Relaxed structures: InGaAs2

A uniaxial stress strained InGaAs2 along [010]. Positive strain is tensile. Indices refer to the conventional cell of the ordered crystal (Cm). On the cubic axes of the simpler crystal in which Ga and In aren't told apart, [010] is of the type <110>. The atoms and the rest of the lattice relaxed, so that the only stress is the imposed one.

InGaAs2 (Cm), relaxed in PBEsol (Quantum ESPRESSO):
{"group": "Cm", "cell": {"a": 13.779, "b": 4.149, "c": 11.78, "beta": 115.27}, "sites": [["As", "2a", 0.1686, 0.5, 0.818], ["As", "2a", 0.1719, 0.5, 0.3326], ["As", "2a", 0.3316, 0, 0.1797], ["As", "2a", 0.3428, 0, 0.6759], ["As", "2a", 0.4917, 0.5, 0.9884], ["As", "2a", 0.4933, 0.5, 0.5036], ["Ga", "2a", 0.3344, 0.5, 0.787], ["Ga", "2a", 0.3346, 0.5, 0.2981], ["Ga", "2a", 0.4987, 0, 0.624], ["In", "2a", 0.1679, 0, 0.9543], ["In", "2a", 0.1681, 0, 0.4643], ["In", "2a", 0.4965, 0, 0.124]]}

InGaAs2 (Cm), +0.8% uniaxial strain along [010], relaxed in PBEsol (Quantum ESPRESSO):
{"group": "Cm", "cell": {"a": 13.764, "b": 4.181, "c": 11.727, "beta": 115.19}, "sites": [["As", "2a", 0.1685, 0.5, 0.8182], ["As", "2a", 0.172, 0.5, 0.3332], ["As", "2a", 0.3315, 0, 0.18], ["As", "2a", 0.3428, 0, 0.6764], ["As", "2a", 0.4918, 0.5, 0.9889], ["As", "2a", 0.4933, 0.5, 0.5038], ["Ga", "2a", 0.3345, 0.5, 0.7867], ["Ga", "2a", 0.3346, 0.5, 0.2978], ["Ga", "2a", 0.4984, 0, 0.6236], ["In", "2a", 0.1679, 0, 0.9538], ["In", "2a", 0.1682, 0, 0.4639], ["In", "2a", 0.4966, 0, 0.1238]]}

InGaAs2 (Cm), +1.6% uniaxial strain along [010], relaxed in PBEsol (Quantum ESPRESSO):
{"group": "Cm", "cell": {"a": 13.753, "b": 4.215, "c": 11.678, "beta": 115.11}, "sites": [["As", "2a", 0.1686, 0.5, 0.8186], ["As", "2a", 0.1719, 0.5, 0.3335], ["As", "2a", 0.3315, 0, 0.1803], ["As", "2a", 0.3428, 0, 0.6766], ["As", "2a", 0.4918, 0.5, 0.9893], ["As", "2a", 0.4933, 0.5, 0.5042], ["Ga", "2a", 0.3345, 0.5, 0.2975], ["Ga", "2a", 0.3346, 0.5, 0.7865], ["Ga", "2a", 0.4985, 0, 0.6235], ["In", "2a", 0.1679, 0, 0.9534], ["In", "2a", 0.1681, 0, 0.4634], ["In", "2a", 0.4965, 0, 0.1233]]}

InGaAs2 (Cm), +2.4% uniaxial strain along [010], relaxed in PBEsol (Quantum ESPRESSO):
{"group": "Cm", "cell": {"a": 13.741, "b": 4.248, "c": 11.627, "beta": 115.01}, "sites": [["As", "2a", 0.1685, 0.5, 0.8189], ["As", "2a", 0.1719, 0.5, 0.3337], ["As", "2a", 0.3315, 0, 0.1806], ["As", "2a", 0.3427, 0, 0.6769], ["As", "2a", 0.4918, 0.5, 0.9896], ["As", "2a", 0.4934, 0.5, 0.5045], ["Ga", "2a", 0.3345, 0.5, 0.7862], ["Ga", "2a", 0.3346, 0.5, 0.2974], ["Ga", "2a", 0.4985, 0, 0.6232], ["In", "2a", 0.168, 0, 0.9532], ["In", "2a", 0.1681, 0, 0.463], ["In", "2a", 0.4964, 0, 0.1228]]}

InGaAs2 (Cm), +2.4% uniaxial strain along [010], other dimensions held, relaxed in PBEsol (Quantum ESPRESSO):
{"group": "Cm", "cell": {"a": 13.778, "b": 4.248, "c": 11.779, "beta": 115.27}, "sites": [["As", "2a", 0.1686, 0.5, 0.8191], ["As", "2a", 0.1717, 0.5, 0.3336], ["As", "2a", 0.3316, 0, 0.1805], ["As", "2a", 0.3426, 0, 0.6767], ["As", "2a", 0.4919, 0.5, 0.9896], ["As", "2a", 0.4934, 0.5, 0.5045], ["Ga", "2a", 0.3345, 0.5, 0.2975], ["Ga", "2a", 0.3347, 0.5, 0.7865], ["Ga", "2a", 0.4985, 0, 0.6234], ["In", "2a", 0.168, 0, 0.9532], ["In", "2a", 0.1681, 0, 0.4628], ["In", "2a", 0.4963, 0, 0.1227]]}
